Relaxed structures: Na2ThF6

One point defect at a time was put into Na2ThF6: F vacancy; Na vacancy; Na interstitial. The perfect cell has 27 atoms. Its lattice was held, and the atoms relaxed.

Na2ThF6 (P-31m), relaxed in r2SCAN:
{"group": "P-31m", "cell": {"a": 5.564, "c": 5.202}, "sites": [["F", "6k", 0, 0.3257, 0.245], ["Na", "2c", "1/3", "2/3", 0], ["Th", "1b", 0, 0, 0.5]]}

Na2ThF6 (P-31m), relaxed in PBEsol:
{"group": "P-31m", "cell": {"a": 5.628, "c": 5.167}, "sites": [["F", "6k", 0, 0.3209, 0.246], ["Na", "2c", "1/3", "2/3", 0], ["Th", "1b", 0, 0, 0.5]]}

A neutral F vacancy in Na2ThF6 (P-31m), 27-atom cell, spin-polarized, relaxed in r2SCAN:
26
Lattice="5.5637 0 5.2023 -2.7818 4.8183 5.2023 -2.7818 -4.8183 5.2023" pbc="T T T"
Th -0.084 0 2.649
F -1.852 -3.214 3.894
F 0.917 -1.565 3.907
F -1.893 0 3.937
F 0.917 1.565 3.907
F -1.852 3.214 3.894
F 3.791 0 3.973
Na 0.005 -3.192 5.197
Na -2.793 -1.62 5.224
Na 2.778 -1.6 5.2
Na -2.793 1.62 5.224
Na 2.778 1.6 5.2
Na 0.005 3.192 5.197
F -0.883 -1.533 6.444
F -0.883 1.533 6.444
F 1.823 0 6.492
Th 0.009 0 7.819
F 0.905 -1.583 9.133
F -1.819 0 9.135
F 0.905 1.583 9.133
F 1.884 -3.258 11.674
F -0.895 -1.565 11.674
F 1.812 0 11.687
F -0.895 1.565 11.674
F 1.884 3.258 11.674
Th 0.006 0 13.017

A neutral Na vacancy in Na2ThF6 (P-31m), 27-atom cell, spin-polarized, relaxed in r2SCAN:
{"group": "R32", "cell": {"a": 9.637, "c": 15.607}, "sites": [["F", "18f", 0.0967, 0.5614, 0.0823], ["F", "18f", 0.1011, 0.5502, 0.4186], ["F", "18f", 0.1054, 0.2164, 0.0853], ["Na", "6c", 0, 0, 0.1733], ["Na", "9e", 0, 0.3173, 0.5], ["Th", "9d", 0, 0.6773, 0]]}

A neutral Na vacancy in Na2ThF6 (P-31m), 27-atom cell, spin-polarized, relaxed in PBEsol:
{"group": "R32", "cell": {"a": 9.747, "c": 15.501}, "sites": [["F", "18f", 0.0936, 0.5621, 0.0824], ["F", "18f", 0.0993, 0.5507, 0.4176], ["F", "18f", 0.1086, 0.8909, 0.0853], ["Na", "6c", 0, 0, 0.1743], ["Na", "9e", 0, 0.3169, 0.5], ["Th", "9d", 0, 0.6774, 0]]}

A neutral Na interstitial in Na2ThF6 (P-31m), 27-atom cell, spin-polarized, relaxed in r2SCAN:
{"group": "R32", "cell": {"a": 9.637, "c": 15.607}, "sites": [["F", "18f", 0.0915, 0.2141, 0.5838], ["F", "18f", 0.1045, 0.8822, 0.9224], ["F", "18f", 0.1058, 0.8833, 0.2457], ["Na", "3a", 0, 0, 0], ["Na", "3b", 0, 0, 0.5], ["Na", "6c", 0, 0, 0.3211], ["Na", "9d", 0, 0.6611, 0], ["Th", "9e", 0, 0.3524, 0.5]]}

A neutral Na interstitial in Na2ThF6 (P-31m), 27-atom cell, spin-polarized, relaxed in PBEsol:
{"group": "R32", "cell": {"a": 9.747, "c": 15.501}, "sites": [["F", "18f", 0.0883, 0.2146, 0.5833], ["F", "18f", 0.1069, 0.5556, 0.9116], ["F", "18f", 0.1086, 0.5573, 0.5879], ["Na", "3a", 0, 0, 0], ["Na", "3b", 0, 0, 0.5], ["Na", "6c", 0, 0, 0.3176], ["Na", "9d", 0, 0.6617, 0], ["Th", "9e", 0, 0.35, 0.5]]}
